Relaxed structures: CaLa2CBi

The amount of B in CaLa2CBi was varied, by putting it in place of one C atom in cells of 30 and 20 atoms. In each cell the atoms and the lattice relaxed.

CaLa2CBi (P4/mmm), relaxed in r2SCAN+SOC:
{"group": "P4/mmm", "cell": {"a": 5.229, "c": 5.046}, "sites": [["Bi", "1c", 0.5, 0.5, 0], ["C", "1b", 0, 0, 0.5], ["Ca", "1a", 0, 0, 0], ["La", "2e", 0, 0.5, 0.5]]}

CaLa2CBi (P4/mmm), relaxed in HISS:
{"group": "P4/mmm", "cell": {"a": 5.239, "c": 5.025}, "sites": [["Bi", "1c", 0.5, 0.5, 0], ["C", "1b", 0, 0, 0.5], ["Ca", "1a", 0, 0, 0], ["La", "2e", 0, 0.5, 0.5]]}

CaLa2CBi (P4/mmm), relaxed in HSE06:
{"group": "P4/mmm", "cell": {"a": 5.233, "c": 5.03}, "sites": [["Bi", "1c", 0.5, 0.5, 0], ["C", "1b", 0, 0, 0.5], ["Ca", "1a", 0, 0, 0], ["La", "2e", 0, 0.5, 0.5]]}

B substituting for C in CaLa2CBi (P4/mmm), 16.7% B, relaxed in r2SCAN:
{"group": "C2/m", "cell": {"a": 14.592, "b": 10.487, "c": 11.442, "beta": 106.81}, "sites": [["B", "2c", 0, 0, 0.5], ["Bi", "4f", 0.25, 0.25, 0.5], ["Bi", "8j", 0.0834, 0.2503, 0.8337], ["C", "2d", 0, 0.5, 0.5], ["C", "4i", 0.1647, 0.5, 0.165], ["C", "4i", 0.1674, 0, 0.1647], ["Ca", "4i", 0.0828, 0.5, 0.3323], ["Ca", "4i", 0.0851, 0, 0.3297], ["Ca", "4i", 0.2491, 0.5, 0.9994], ["La", "2a", 0, 0, 0], ["La", "2b", 0, 0.5, 0], ["La", "4h", 0, 0.2541, 0.5], ["La", "4i", 0.1667, 0.5, 0.6674], ["La", "4i", 0.1697, 0, 0.6692], ["La", "8j", 0.1673, 0.2498, 0.1656]]}

B substituting for C in CaLa2CBi (P4/mmm), 16.7% B, relaxed in PBEsol:
{"group": "C2/m", "cell": {"a": 14.401, "b": 10.346, "c": 11.295, "beta": 106.95}, "sites": [["B", "2c", 0, 0, 0.5], ["Bi", "4f", 0.25, 0.25, 0.5], ["Bi", "8j", 0.0834, 0.2502, 0.8335], ["C", "2d", 0, 0.5, 0.5], ["C", "4i", 0.1657, 0.5, 0.166], ["C", "4i", 0.1679, 0, 0.1651], ["Ca", "4i", 0.0833, 0.5, 0.3328], ["Ca", "4i", 0.0856, 0, 0.3295], ["Ca", "4i", 0.2495, 0.5, 0.9997], ["La", "2a", 0, 0, 0], ["La", "2b", 0, 0.5, 0], ["La", "4h", 0, 0.2548, 0.5], ["La", "4i", 0.167, 0.5, 0.6682], ["La", "4i", 0.1701, 0, 0.67], ["La", "8j", 0.1664, 0.2496, 0.1649]]}

B substituting for C in CaLa2CBi (P4/mmm), 16.7% B, relaxed in r2SCAN+SOC:
{"group": "C2/m", "cell": {"a": 14.587, "b": 10.485, "c": 11.437, "beta": 106.78}, "sites": [["B", "2c", 0, 0, 0.5], ["Bi", "4f", 0.25, 0.25, 0.5], ["Bi", "8j", 0.0834, 0.2503, 0.8337], ["C", "2d", 0, 0.5, 0.5], ["C", "4i", 0.1648, 0.5, 0.1651], ["C", "4i", 0.1674, 0, 0.1648], ["Ca", "4i", 0.0829, 0.5, 0.3323], ["Ca", "4i", 0.0852, 0, 0.3298], ["Ca", "4i", 0.2492, 0.5, 0.9994], ["La", "2a", 0, 0, 0], ["La", "2b", 0, 0.5, 0], ["La", "4h", 0, 0.2541, 0.5], ["La", "4i", 0.1667, 0.5, 0.6675], ["La", "4i", 0.1696, 0, 0.6693], ["La", "8j", 0.1671, 0.2498, 0.1654]]}

B substituting for C in CaLa2CBi (P4/mmm), 16.7% B, relaxed in HISS:
{"group": "C2/m", "cell": {"a": 14.586, "b": 10.508, "c": 11.403, "beta": 106.28}, "sites": [["B", "2c", 0, 0, 0.5], ["Bi", "4f", 0.25, 0.25, 0.5], ["Bi", "8j", 0.0836, 0.2504, 0.8337], ["C", "2d", 0, 0.5, 0.5], ["C", "4i", 0.1633, 0.5, 0.1638], ["C", "4i", 0.1663, 0, 0.164], ["Ca", "4i", 0.0823, 0.5, 0.3316], ["Ca", "4i", 0.0848, 0, 0.3295], ["Ca", "4i", 0.2489, 0.5, 0.9992], ["La", "2a", 0, 0, 0], ["La", "2b", 0, 0.5, 0], ["La", "4h", 0, 0.2534, 0.5], ["La", "4i", 0.166, 0.5, 0.666], ["La", "4i", 0.1691, 0, 0.6682], ["La", "8j", 0.1687, 0.2502, 0.1668]]}

B substituting for C in CaLa2CBi (P4/mmm), 16.7% B, relaxed in HSE06:
{"group": "C2/m", "cell": {"a": 14.575, "b": 10.496, "c": 11.409, "beta": 106.44}, "sites": [["B", "2c", 0, 0, 0.5], ["Bi", "4f", 0.25, 0.25, 0.5], ["Bi", "8j", 0.0834, 0.2503, 0.8337], ["C", "2d", 0, 0.5, 0.5], ["C", "4i", 0.1638, 0.5, 0.1642], ["C", "4i", 0.1667, 0, 0.1642], ["Ca", "4i", 0.0824, 0.5, 0.3318], ["Ca", "4i", 0.0847, 0, 0.3295], ["Ca", "4i", 0.249, 0.5, 0.9993], ["La", "2a", 0, 0, 0], ["La", "2b", 0, 0.5, 0], ["La", "4h", 0, 0.2537, 0.5], ["La", "4i", 0.1663, 0.5, 0.6665], ["La", "4i", 0.1694, 0, 0.6685], ["La", "8j", 0.1683, 0.25, 0.1667]]}

B substituting for C in CaLa2CBi (P4/mmm), 25% B, relaxed in r2SCAN:
{"group": "I4/mmm", "cell": {"a": 10.491, "c": 10.204}, "sites": [["B", "2a", 0, 0, 0], ["Bi", "8f", 0.25, 0.25, 0.25], ["C", "2b", 0, 0, 0.5], ["C", "4c", 0, 0.5, 0], ["Ca", "4d", 0, 0.5, 0.25], ["Ca", "4e", 0, 0, 0.2548], ["La", "8i", 0, 0.2542, 0], ["La", "8j", 0, 0.2494, 0.5]]}

B substituting for C in CaLa2CBi (P4/mmm), 25% B, relaxed in PBEsol:
{"group": "I4/mmm", "cell": {"a": 10.341, "c": 10.076}, "sites": [["B", "2a", 0, 0, 0], ["Bi", "8f", 0.25, 0.25, 0.25], ["C", "2b", 0, 0, 0.5], ["C", "4c", 0, 0.5, 0], ["Ca", "4d", 0, 0.5, 0.25], ["Ca", "4e", 0, 0, 0.2553], ["La", "8i", 0, 0.2548, 0], ["La", "8j", 0, 0.2491, 0.5]]}

B substituting for C in CaLa2CBi (P4/mmm), 25% B, relaxed in r2SCAN+SOC:
{"group": "I4/mmm", "cell": {"a": 10.492, "c": 10.195}, "sites": [["B", "2a", 0, 0, 0], ["Bi", "8f", 0.25, 0.25, 0.25], ["C", "2b", 0, 0, 0.5], ["C", "4c", 0, 0.5, 0], ["Ca", "4d", 0, 0.5, 0.25], ["Ca", "4e", 0, 0, 0.2548], ["La", "8i", 0, 0.2542, 0], ["La", "8j", 0, 0.2494, 0.5]]}

B substituting for C in CaLa2CBi (P4/mmm), 25% B, relaxed in HISS:
{"group": "I4/mmm", "cell": {"a": 10.537, "c": 10.141}, "sites": [["B", "2a", 0, 0, 0], ["Bi", "8f", 0.25, 0.25, 0.25], ["C", "2b", 0, 0, 0.5], ["C", "4c", 0, 0.5, 0], ["Ca", "4d", 0, 0.5, 0.25], ["Ca", "4e", 0, 0, 0.2543], ["La", "8i", 0, 0.2536, 0], ["La", "8j", 0, 0.2499, 0.5]]}

B substituting for C in CaLa2CBi (P4/mmm), 25% B, relaxed in HSE06:
{"group": "I4/mmm", "cell": {"a": 10.514, "c": 10.155}, "sites": [["B", "2a", 0, 0, 0], ["Bi", "8f", 0.25, 0.25, 0.25], ["C", "2b", 0, 0, 0.5], ["C", "4c", 0, 0.5, 0], ["Ca", "4d", 0, 0.5, 0.25], ["Ca", "4e", 0, 0, 0.2544], ["La", "8i", 0, 0.2539, 0], ["La", "8j", 0, 0.2497, 0.5]]}
